Crystal record: NbTaCr2N2 (P4mm)

NbTaCr2N2 was built from NbWCr2N2 (P4mm; itself made from NbCrN by substitution) by replacing W by Ta.

Structure relaxed by PBE in the program VASP. Relaxed separately: the machine-learned potential PET-OMat-S.

Computing times, on virtual CPUs of a shared server
Method | k-points | One run
PBE (VASP) | 13×13×5 | 99 s on 1 CPU
r2SCAN (VASP) | 13×13×5 | 2.6 min on 1 CPU
PET-OMat-S | n/a | under 1 s on 1 CPU
One run is the wall time to compute the 6-atom cell from scratch, at fixed geometry with those k-points, plus any analysis of its bands, orbitals and charges, which differs between methods.

The properties listed below are for a state without spin. Of similar compositions that were left so, about one in seven turned out to have a magnetic state that lies lower, so the missing moment may come from the set-up. The plasma energy is the unscreened one, from the bands' slopes on the Fermi surface, which was sampled on a fine grid of its own, and not on the k-mesh. It is not the plasmon's energy, which is shifted by transitions between bands. Among metals that have been measured, Drude fits to optical data mostly come within 10% of such values for simple and noble metals. They are up to about 40% lower for transition metals and their compounds, and lower still for strongly correlated ones. The mean over directions is a root mean square, and can be far from the value in any one direction: here the values in the basal plane and along c differ by a factor of up to 3.0. Spin-orbit coupling can matter with Ta: in tests on metals with 5d elements, it lowered the plasma energy by 5% typically and 17% at most. The product ρλ of resistivity and mean free path follows from the Fermi surface alone, which was sampled on a fine grid of its own, and not on the k-mesh. It assumes one mean free path λ for all electrons, and gives neither ρ nor λ by itself. The smaller it is, the less resistivity a thin film's or wire's surfaces add. As a guide to real films it is rough: among metals that have been measured, fits to resistivity against thickness match it for some, and are larger for most, at times tenfold. The mean over directions is a harmonic one, and can be far from the value in any one direction: here the values in the basal plane and along c differ by a factor of up to 6.1. Spin-orbit coupling can matter with Ta: in tests on W and Pt, it raised ρλ by 10 to 25%.

{"space_group": "P4mm (No. 99)", "abc_angstrom": [3.02, 3.02, 7.376], "angles": [90, 90, 90], "sites": [["N", "1a", 0, 0, 0.137], ["N", "1b", 0.5, 0.5, 0.8635], ["Cr", "1a", 0, 0, 0.4139], ["Cr", "1b", 0.5, 0.5, 0.585], ["Nb", "1b", 0.5, 0.5, 0.1777], ["Ta", "1a", 0, 0, 0.823]]}

Property | Method and value
Formation energy (eV/atom) | PBE gives −0.779, PET-OMat-S gives −0.735
Volume per atom (Å³) | PBE gives 11.21, PET-OMat-S gives 11.29
Drude plasma energy (mean over directions), in eV | PBE gives 5.66
Resistivity times mean free path, ρλ (mean over directions), in 10⁻¹⁶ Ω m² | PBE gives 10.1

It has no band gap in PBE.

At 0 K, PET-OMat-S finds no imaginary vibration in a supercell of 24 atoms.